Crystal record: TaW2ZrSe6S2 (Pm)

TaW2ZrSe6S2 was built from TaW2MoS8 (Pmm2; itself made from WS2 by substitution) by replacing Mo by Zr, then replacing 75% of the S by Se in an ordered pattern.

We optimised the atoms and lattice with plane-wave r2SCAN+D3(BJ) in VASP, keeping the symmetry. For comparison we relaxed it with PBE+D3(BJ) (VASP).

Computing times, on virtual CPUs of a shared server
Method | k-points | One run
r2SCAN+D3(BJ) (VASP) | 9×3×5 | not given
r2SCAN+D3(BJ) (GPAW) | 9×3×5 | 3.4 min on 8 CPUs
PBE+D3(BJ) (VASP) | 9×3×5 | not given
r2SCAN+rVV10 (VASP) | 9×3×5 | not given
One run is the wall time to compute the 12-atom cell from scratch, at fixed geometry with those k-points, plus any analysis of its bands, orbitals and charges, which differs between methods.

The density of states is a broadened average over interpolated bands, and can be 20% or more from the value at the Fermi level itself. The formation energy's elemental references include the S8 molecule.

data_TaW2ZrSe6S2
_symmetry_space_group_name_H-M 'Pm'
_symmetry_Int_Tables_number 6
_cell_length_a 5.906
_cell_length_b 3.381
_cell_length_c 12.827
_cell_angle_alpha 90
_cell_angle_beta 90.5
_cell_angle_gamma 90
loop_
_atom_site_label
_atom_site_fract_x
_atom_site_fract_y
_atom_site_fract_z
Se1 0.3433 0.5 0.635
Se2 0.1659 0 0.1237
Se3 0.3407 0.5 0.3604
Se4 0.1593 0 0.8693
Se5 0.8193 0 0.6282
Se6 0.677 0.5 0.1294
S1 0.8145 0 0.3841
S2 0.6728 0.5 0.8805
Zr1 0.1789 0 0.4972
Ta1 0.3462 0.5 0.9962
W1 0.8265 0 0.9974
W2 0.6556 0.5 0.4986

Its r2SCAN+D3(BJ) energy of mixing from TaW2ZrS8 and TaW2ZrSe8 in the Pmm2 structure is +12 meV/atom.

Property | Method and value
Formation energy (eV/atom) | r2SCAN+D3(BJ) gives −0.892, PBE+D3(BJ) gives −0.798
Volume per atom (Å³) | r2SCAN+D3(BJ) gives 21.35, PBE+D3(BJ) gives 20.59
Density of states within 0.4 eV of E_F (states/eV per atom) | r2SCAN+D3(BJ) gives 0.44, PBE+D3(BJ) gives 0.52

It has no band gap in r2SCAN+D3(BJ).